Relaxed structures: Sn2Ge3

In Sn2Ge3, every Sn atom was replaced by Si or Pb. Each began in the structure of Sn2Ge3, and the atoms and the lattice relaxed within its symmetry.

Sn2Ge3 (R3m), relaxed in HSE06:
{"group": "R3m", "cell": {"a": 4.276, "c": 52.353}, "sites": [["Ge", "3a", 0, 0, 0.1534], ["Ge", "3a", 0, 0, 0.2006], ["Ge", "3a", 0, 0, 0.3508], ["Ge", "3a", 0, 0, 0.5479], ["Ge", "3a", 0, 0, 0.5951], ["Ge", "3a", 0, 0, 0.7521], ["Sn", "3a", 0, 0, 0], ["Sn", "3a", 0, 0, 0.4014], ["Sn", "3a", 0, 0, 0.8027], ["Sn", "3a", 0, 0, 0.9459]]}

Pb2Ge3 (R3m), relaxed in HSE06:
{"group": "R3m", "cell": {"a": 4.385, "c": 53.947}, "sites": [["Ge", "3a", 0, 0, 0.2469], ["Ge", "3a", 0, 0, 0.4068], ["Ge", "3a", 0, 0, 0.4526], ["Ge", "3a", 0, 0, 0.6489], ["Ge", "3a", 0, 0, 0.7993], ["Ge", "3a", 0, 0, 0.8451], ["Pb", "3a", 0, 0, 0.0002], ["Pb", "3a", 0, 0, 0.0556], ["Pb", "3a", 0, 0, 0.1964], ["Pb", "3a", 0, 0, 0.5982]]}

Pb2Ge3 (R3m), held on the lattice of Sn2Ge3, relaxed in HSE06:
{"group": "R3m", "cell": {"a": 4.276, "c": 52.354}, "sites": [["Ge", "3a", 0, 0, 0.1548], ["Ge", "3a", 0, 0, 0.201], ["Ge", "3a", 0, 0, 0.351], ["Ge", "3a", 0, 0, 0.5472], ["Ge", "3a", 0, 0, 0.5934], ["Ge", "3a", 0, 0, 0.753], ["Pb", "3a", 0, 0, 0.4017], ["Pb", "3a", 0, 0, 0.8036], ["Pb", "3a", 0, 0, 0.9446], ["Pb", "3a", 0, 0, 0.9997]]}
